Computed properties of PtMnO4 (Cmmm)

PtMnO4 was modelled from RuMnO4 (Cmmm; itself made from RuO2 by substitution) by replacing Ru by Pt.

How was it computed?
Structure relaxed by PBE in the program Quantum ESPRESSO. Also run on that structure: r2SCAN (VASP). Relaxed separately: the machine-learned potential PET-OMat-S.

Computing times, on virtual CPUs of a shared server
Method | k-points | One run
PBE (Quantum ESPRESSO) | 8×8×12 | 3.9 min on 8 CPUs
r2SCAN (VASP) | 8×8×12 | not given
PET-OMat-S | n/a | under 1 s on 1 CPU
One run is the wall time to compute the 6-atom cell from scratch, at fixed geometry with those k-points, plus any analysis of its bands, orbitals and charges, which differs between methods.

The density of states is a broadened average over interpolated bands, and can be 20% or more from the value at the Fermi level itself. PBE often misses the gap of magnetic compounds like this one. The formation energy's elemental references include antiferromagnetic fcc Mn. The spins were started parallel, and another order may lie lower.

Where are the atoms?
The crystal is orthorhombic (Cmmm). Its primitive cell in POSCAR format:
PtMnO4
1.0
3.1878 -3.1806 0
3.1878 3.1806 0
0 0 3.0599
O Mn Pt
4 1 1
Direct
0.799 0.799 0.5
0.201 0.201 0.5
0.3141 0.6859 0
0.6859 0.3141 0
0.5 0.5 0.5
0 0 0

What does the calculation predict?
Property | PBE | PET-OMat-S | r2SCAN
Formation energy (eV/atom) | −1.053 | n/a | n/a
Spin moment per atom (μB) | 0.52 | n/a | 0.53
Volume per atom (Å³) | 10.34 | 10.71 | n/a
Density of states at E_F (states/eV per atom) | 0.31 | n/a | 0.20

It has no band gap in PBE, and the states at the Fermi level are mainly O p, Mn d and Pt d.

What is known of its stability?
At 0 K, PET-OMat-S finds it unstable, with imaginary vibration at the zone centre (down to 70i cm⁻¹).